Relaxed structures: Ba2RhCu2

In Ba2RhCu2, every Rh atom was replaced by Ag or Au. Each began in the structure of Ba2RhCu2, and the atoms and the lattice relaxed within its symmetry.

Ba2RhCu2 (R-3m), relaxed in SOGGA (VASP):
{"group": "R-3m", "cell": {"a": 4.292, "c": 27.808}, "sites": [["Ba", "6c", 0, 0, 0.422], ["Cu", "6c", 0, 0, 0.319], ["Rh", "3a", 0, 0, 0]]}

Ba2RhCu2 (R-3m), relaxed in r2SCAN+SOC (our DFT code):
{"group": "R-3m", "cell": {"a": 4.341, "c": 28.321}, "sites": [["Ba", "6c", 0, 0, 0.4225], ["Cu", "6c", 0, 0, 0.3197], ["Rh", "3a", 0, 0, 0]]}

Ba2AgCu2 (R-3m), unstable to distortion according to a learned potential, relaxed in PBEsol (our DFT code):
{"group": "R-3m", "cell": {"a": 4.426, "c": 28.372}, "sites": [["Ag", "3a", 0, 0, 0], ["Ba", "6c", 0, 0, 0.423], ["Cu", "6c", 0, 0, 0.3169]]}

Ba2AgCu2 (R-3m), unstable to distortion according to a learned potential, relaxed in SOGGA (VASP):
{"group": "R-3m", "cell": {"a": 4.409, "c": 28.24}, "sites": [["Ag", "3a", 0, 0, 0], ["Ba", "6c", 0, 0, 0.4234], ["Cu", "6c", 0, 0, 0.3172]]}

Ba2AgCu2 (R-3m), unstable to distortion according to a learned potential, relaxed in r2SCAN+SOC (our DFT code):
{"group": "R-3m", "cell": {"a": 4.478, "c": 28.823}, "sites": [["Ag", "3a", 0, 0, 0], ["Ba", "6c", 0, 0, 0.4232], ["Cu", "6c", 0, 0, 0.3171]]}

Ba2AgCu2 (R-3m), unstable to distortion according to a learned potential, relaxed in HSE06 (our DFT code):
{"group": "R-3m", "cell": {"a": 4.552, "c": 29.283}, "sites": [["Ag", "3a", 0, 0, 0], ["Ba", "6c", 0, 0, 0.4225], ["Cu", "6c", 0, 0, 0.317]]}

Ba2AgCu2 (R-3m), unstable to distortion according to a learned potential, relaxed in HSE12 (our DFT code):
{"group": "R-3m", "cell": {"a": 4.561, "c": 29.315}, "sites": [["Ag", "3a", 0, 0, 0], ["Ba", "6c", 0, 0, 0.4226], ["Cu", "6c", 0, 0, 0.317]]}

Ba2AuCu2 (R-3m), unstable to distortion according to a learned potential, relaxed in PBEsol (our DFT code):
{"group": "R-3m", "cell": {"a": 4.413, "c": 28.306}, "sites": [["Au", "3a", 0, 0, 0], ["Ba", "6c", 0, 0, 0.4226], ["Cu", "6c", 0, 0, 0.3167]]}

Ba2AuCu2 (R-3m), unstable to distortion according to a learned potential, relaxed in SOGGA (VASP):
{"group": "R-3m", "cell": {"a": 4.396, "c": 28.163}, "sites": [["Au", "3a", 0, 0, 0], ["Ba", "6c", 0, 0, 0.4229], ["Cu", "6c", 0, 0, 0.317]]}

Ba2AuCu2 (R-3m), unstable to distortion according to a learned potential, relaxed in r2SCAN+SOC (our DFT code):
{"group": "R-3m", "cell": {"a": 4.449, "c": 28.713}, "sites": [["Au", "3a", 0, 0, 0], ["Ba", "6c", 0, 0, 0.4229], ["Cu", "6c", 0, 0, 0.3172]]}

Ba2AuCu2 (R-3m), unstable to distortion according to a learned potential, relaxed in HSE06 (our DFT code):
{"group": "R-3m", "cell": {"a": 4.521, "c": 29.156}, "sites": [["Au", "3a", 0, 0, 0], ["Ba", "6c", 0, 0, 0.4218], ["Cu", "6c", 0, 0, 0.3169]]}

Ba2AuCu2 (R-3m), unstable to distortion according to a learned potential, relaxed in HSE12 (our DFT code):
{"group": "R-3m", "cell": {"a": 4.531, "c": 29.183}, "sites": [["Au", "3a", 0, 0, 0], ["Ba", "6c", 0, 0, 0.4216], ["Cu", "6c", 0, 0, 0.3169]]}

Ba2AuCu2 (R-3m), held on the lattice of Ba2RhCu2, relaxed in r2SCAN (our DFT code):
{"group": "R-3m", "cell": {"a": 4.342, "c": 28.348}, "sites": [["Au", "3a", 0, 0, 0], ["Ba", "6c", 0, 0, 0.4259], ["Cu", "6c", 0, 0, 0.3157]]}

Ba2AuCu2 (R-3m), held on the lattice of Ba2RhCu2, relaxed in PBEsol (our DFT code):
{"group": "R-3m", "cell": {"a": 4.306, "c": 27.932}, "sites": [["Au", "3a", 0, 0, 0], ["Ba", "6c", 0, 0, 0.4254], ["Cu", "6c", 0, 0, 0.3154]]}

Ba2AuCu2 (R-3m), held on the lattice of Ba2RhCu2, relaxed in SOGGA (VASP):
{"group": "R-3m", "cell": {"a": 4.293, "c": 27.793}, "sites": [["Au", "3a", 0, 0, 0], ["Ba", "6c", 0, 0, 0.4255], ["Cu", "6c", 0, 0, 0.3158]]}

Ba2AuCu2 (R-3m), held on the lattice of Ba2RhCu2, relaxed in r2SCAN+SOC (our DFT code):
{"group": "R-3m", "cell": {"a": 4.341, "c": 28.327}, "sites": [["Au", "3a", 0, 0, 0], ["Ba", "6c", 0, 0, 0.4256], ["Cu", "6c", 0, 0, 0.316]]}

Ba2AuCu2 (R-3m), held on the lattice of Ba2RhCu2, relaxed in HSE06 (our DFT code):
{"group": "R-3m", "cell": {"a": 4.392, "c": 28.719}, "sites": [["Au", "3a", 0, 0, 0], ["Ba", "6c", 0, 0, 0.4251], ["Cu", "6c", 0, 0, 0.3159]]}

Ba2AuCu2 (R-3m), held on the lattice of Ba2RhCu2, relaxed in HSE12 (our DFT code):
{"group": "R-3m", "cell": {"a": 4.397, "c": 28.712}, "sites": [["Au", "3a", 0, 0, 0], ["Ba", "6c", 0, 0, 0.4251], ["Cu", "6c", 0, 0, 0.316]]}
